Relaxed structures from a DFT study of InAs (F-43m) with Cd on 1.56% of the In sites (2.8×10²⁰ cm⁻³); periodic array of neutral dopants, at the undoped r2SCAN+rVV10 lattice

They can include metastable forms, forms that only their symmetry keeps from distorting, and reference structures, such as a clean host or a free molecule. Many lattices were held, and may come from another functional.

A doped cell (64 As, 1 Cd and 63 In atoms), relaxed in r2SCAN on the undoped crystal's lattice:
128
Lattice="0 12.1647 12.1647 12.1647 0 12.1647 12.1647 12.1647 0" pbc="T T T"
Cd 0 0 0
In 3.029 3.029 0.026
In 6.082 6.082 0.001
In 9.136 9.136 0.026
As 1.513 1.513 1.513
As 4.565 4.565 1.519
As 7.6 7.6 1.519
As 10.652 10.652 1.513
In 3.029 0.026 3.029
In 0.026 3.029 3.029
In 6.08 3.042 3.042
In 3.042 6.08 3.042
In 9.123 6.085 3.042
In 6.085 9.123 3.042
In 12.138 9.136 3.029
In 9.136 12.138 3.029
As 4.565 1.519 4.565
As 1.519 4.565 4.565
As 7.603 4.561 4.561
As 4.561 7.603 4.561
As 10.645 7.6 4.565
As 7.6 10.645 4.565
As 13.685 10.644 4.55
As 10.644 13.685 4.55
In 6.082 0.001 6.082
In 3.042 3.042 6.08
In 9.123 3.042 6.085
In 0.001 6.082 6.082
In 6.082 6.082 6.082
In 12.164 6.082 6.082
In 3.042 9.123 6.085
In 9.123 9.123 6.08
In 15.201 9.129 6.077
In 6.082 12.164 6.082
In 12.165 12.165 6.071
In 9.129 15.201 6.077
As 7.6 1.519 7.6
As 4.561 4.561 7.603
As 10.645 4.565 7.6
As 1.519 7.6 7.6
As 7.603 7.603 7.603
As 13.687 7.603 7.603
As 4.565 10.645 7.6
As 10.645 10.645 7.601
As 16.727 10.642 7.603
As 7.603 13.687 7.603
As 13.684 13.684 7.601
As 10.642 16.727 7.603
In 9.136 0.026 9.136
In 6.085 3.042 9.123
In 12.138 3.029 9.136
In 3.042 6.085 9.123
In 9.123 6.08 9.123
In 15.201 6.077 9.129
In 0.026 9.136 9.136
In 6.08 9.123 9.123
In 12.164 9.123 9.123
In 18.252 9.129 9.129
In 3.029 12.138 9.136
In 9.123 12.164 9.123
In 15.207 12.166 9.123
In 6.077 15.201 9.129
In 12.166 15.207 9.123
In 9.129 18.252 9.129
As 7.6 4.565 10.645
As 13.685 4.55 10.644
As 4.565 7.6 10.645
As 10.645 7.601 10.645
As 16.727 7.603 10.642
As 7.601 10.645 10.645
As 13.686 10.644 10.644
As 19.779 10.644 10.644
As 4.55 13.685 10.644
As 10.644 13.686 10.644
As 16.728 13.684 10.645
As 7.603 16.727 10.642
As 13.684 16.728 10.645
As 10.644 19.779 10.644
As 10.652 1.513 10.652
As 1.513 10.652 10.652
In 9.136 3.029 12.138
In 3.029 9.136 12.138
In 6.082 6.082 12.164
In 12.165 6.071 12.165
In 9.123 9.123 12.164
In 15.207 9.123 12.166
In 6.071 12.165 12.165
In 12.165 12.165 12.165
In 18.258 12.165 12.165
In 9.123 15.207 12.166
In 15.207 15.207 12.164
In 12.165 18.258 12.165
As 10.644 4.55 13.685
As 7.603 7.603 13.687
As 13.684 7.601 13.684
As 4.55 10.644 13.685
As 10.644 10.644 13.686
As 16.728 10.645 13.684
As 7.601 13.684 13.684
As 13.686 13.686 13.686
As 19.779 13.685 13.685
As 10.645 16.728 13.684
As 16.727 16.727 13.687
As 13.685 19.779 13.685
In 9.129 6.077 15.201
In 6.077 9.129 15.201
In 12.166 9.123 15.207
In 9.123 12.166 15.207
In 15.207 12.164 15.207
In 12.164 15.207 15.207
In 18.252 15.201 15.201
In 15.201 18.252 15.201
As 10.642 7.603 16.727
As 7.603 10.642 16.727
As 13.684 10.645 16.728
As 10.645 13.684 16.728
As 16.727 13.687 16.727
As 13.687 16.727 16.727
As 19.768 16.726 16.726
As 16.726 19.768 16.726
In 18.247 18.247 18.247
In 9.129 9.129 18.252
In 12.165 12.165 18.258
In 15.201 15.201 18.252
As 10.644 10.644 19.779
As 13.685 13.685 19.779
As 16.726 16.726 19.768
As 19.768 19.768 19.768
